BaGeO3 (Amm2)

BaGeO3 was modelled from BaSiO3 (Amm2; itself made from BaTiO3 by substitution) by replacing Si by Ge.

VASP relaxed the cell in PBEsol, with PBE PAW potentials (O, Ge_d, Ba_sv), a 520 eV cutoff, Gaussian smearing of 0.02 eV. That geometry also served for G0W0@PBEsol (VASP) and TASK (GPAW). A copy was also relaxed with the machine-learned potential MACE-MPA-0.

Computing times, on virtual CPUs of a shared server
Method | k-points | One run
PBEsol (VASP) | 9×6×6 | not given
TASK (GPAW) | 9×6×6 | 1.9 min on 2 CPUs
HSE06@PBE (GPAW) | 5×4×4 | 1.7 min on 2 CPUs
G0W0@PBEsol (VASP) | 4×3×3 | not given
MACE-MPA-0 | n/a | under 1 s on 1 CPU
One run is the wall time to compute the 5-atom cell from scratch, at fixed geometry with those k-points, plus any analysis of its bands, orbitals and charges, which differs between methods.

The G0W0@PBEsol k-mesh misses a band edge, which was reached by a step of 0.30 eV along the PBEsol bands.

The crystal is orthorhombic (Amm2). Its primitive cell in fractional coordinates:
a, b, c = 3.435, 4.504, 4.504 Å; α, β, γ = 88.36°, 90°, 90°
O 0.5 0.947 0.4936
O 0.5 0.4936 0.947
O 0 0.4474 0.4474
Ge 0.5 0.5631 0.5631
Ba 0 0.0288 0.0288

Ba has 5 O at 2.70 to 2.72 Å; Ge has 4 O at 1.75 to 1.87 Å.

At 0 K, PBEsol finds no imaginary vibration at the zone centre, though PBEsol in the program GPAW finds almost no stiffness against one strain.

Property | Method and value
Band gap (eV) | PBEsol gives 0.89, G0W0@PBEsol gives 2.51, TASK gives 2.18
Formation energy (eV/atom) | PBEsol gives −2.193, MACE-MPA-0 gives −2.234
Volume per atom (Å³) | PBEsol gives 13.93, MACE-MPA-0 gives 14.85
Bulk modulus (GPa) | PBEsol gives 73, MACE-MPA-0 gives 65
Harmonic-mean electron mass (m_e) | PBEsol gives 0.228, TASK gives 0.294
Harmonic-mean hole mass (m_e) | PBEsol gives 1.49, TASK gives 1.41

In PBEsol the gap is indirect; the valence edge is mainly O p. In GPAW, PBEsol gives a band gap of 0.66 eV. The force field rigid-ion Morse has no result, as it relaxes the crystal to another structure.